Trigonal Au3InSn3 from first principles

This crystal was derived from Au3AgSn3 (R-3) by replacing Ag by Cu, then replacing Cu by In.

Structure relaxed by r2SCAN in our DFT code. Relaxed separately: the hybrid HSE06 (our DFT code), PBEsol (our DFT code) and the machine-learned potential PET-OMat-S.

Computing times, on virtual CPUs of a shared AMD EPYC server
Method | k-points | One run
r2SCAN (our DFT code) | 5×5×5 | 93 s on 1 CPU
r2SCAN (VASP) | 5×5×5 | not given
PBEsol (our DFT code) | 5×5×5 | 66 s on 1 CPU
r2SCAN (our DFT code, second run) | 5×5×5 | 50 s on 1 CPU
r2SCAN-L (VASP) | 5×5×5 | not given
HSE06 (our DFT code) | 5×5×5 | 56 s on 12 CPUs
PET-OMat-S | n/a | under 1 s on 1 CPU
One run is the wall time to compute the 14-atom cell from scratch, at fixed geometry with those k-points, plus any analysis of its bands, orbitals and charges, which differs between methods.

HSE06 tends to make a metal's bands too wide and its moments too large, so a GGA is often nearer to measurement. The density of states is a broadened average over interpolated bands, and can be 20% or more from the value at the Fermi level itself.

Formation energy (eV/atom): r2SCAN gives −0.061, HSE06 gives −0.045, PBEsol gives −0.109, PET-OMat-S gives −0.137
Volume per atom (Å³): r2SCAN gives 25.01, HSE06 gives 25.05, PBEsol gives 24.28, PET-OMat-S gives 25.87
Bulk modulus (GPa): PET-OMat-S gives 49
Density of states within 0.4 eV of E_F (states/eV per atom): r2SCAN gives 0.40, HSE06 gives 0.36, PBEsol gives 0.42

It has no band gap in r2SCAN. It has none in HSE06 either. SG4 in the program VASP has no result, as its relaxation didn't settle in 14 steps.

At 0 K, PET-OMat-S finds no imaginary vibration at the zone centre.

The crystal is trigonal (R-3). Its primitive cell in extended XYZ format, in Å:
14
Lattice="4.0454 2.3356 6.1752 -4.0454 2.3356 6.1752 0 -4.6712 6.1752" pbc="T T T"
In 0 0 3.04
In 0 0 15.486
Sn -1.131 2.078 11.146
Sn 1.131 -2.078 7.38
Sn -1.234 -2.018 11.146
Sn 1.234 2.018 7.38
Sn 2.365 -0.06 11.146
Sn -2.365 0.06 7.38
Au -1.443 2.625 7.822
Au 1.443 -2.625 10.704
Au -1.552 -2.562 7.822
Au 1.552 2.562 10.704
Au 2.995 -0.063 7.822
Au -2.995 0.063 10.704